Relaxed structures: InAl2As3

Films of InAl2As3 with (100) faces were cut to different thicknesses. Each has the bulk's composition, and bare surfaces. Indices refer to the conventional cell of the ordered crystal (I-4m2). On the cubic axes of the simpler crystal in which Al and In aren't told apart, (100) is of the type {110}. The in-plane lattice was held at the bulk's, and all atoms relaxed.

The (100) surface of InAl2As3 (I-4m2), 4.1 Å film, relaxed in PBEsol (VASP):
12
Lattice="4.1126 0 0 0 17.419 0 0 0 15.0563" pbc="T T F"
As 0 4.745 5.991
As 0 15.836 6.159
As 0 10.609 6.669
Al 2.056 5.523 7.103
In 2.056 17.089 7.095
Al 0 2.809 7.396
Al 2.056 11.518 7.661
In 0 8.38 7.961
Al 0 14.233 7.954
As 2.056 1.9 8.388
As 2.056 7.126 8.897
As 2.056 13.455 9.065

The (100) surface of InAl2As3 (I-4m2), 6.2 Å film, relaxed in PBEsol (VASP):
18
Lattice="4.1126 0 0 0 17.419 0 0 0 17.1126" pbc="T T F"
As 0 10.298 6.188
As 0 4.35 6.319
As 0 15.743 6.279
Al 2.056 5.532 6.944
Al 2.056 11.45 6.892
In 2.056 17.187 6.866
As 2.056 1.801 8.556
Al 0 3.232 8.556
As 2.056 7.38 8.556
In 0 9.046 8.556
As 2.056 13.26 8.556
Al 0 14.706 8.556
Al 2.056 5.532 10.168
Al 2.056 11.45 10.221
In 2.056 17.187 10.246
As 0 4.35 10.793
As 0 15.743 10.834
As 0 10.298 10.925

The (100) surface of InAl2As3 (I-4m2), 8.2 Å film, relaxed in PBEsol (VASP):
24
Lattice="4.1126 0 0 0 17.419 0 0 0 19.1689" pbc="T T F"
As 0 10.348 6.202
As 0 4.412 6.259
As 0 15.656 6.262
Al 2.056 5.496 7.048
Al 2.056 11.417 7.039
In 2.056 17.039 6.99
Al 0 3.114 8.349
In 0 8.935 8.434
As 2.056 1.727 8.504
Al 0 14.581 8.474
As 2.056 7.316 8.654
As 2.056 13.183 8.716
As 0 4.473 10.453
As 0 16.026 10.515
In 2.056 0.226 10.735
Al 2.056 5.872 10.695
As 0 10.436 10.664
Al 2.056 11.823 10.82
Al 0 2.708 12.13
Al 0 14.206 12.121
In 0 8.329 12.179
As 2.056 6.947 12.907
As 2.056 13.121 12.91
As 2.056 1.638 12.967
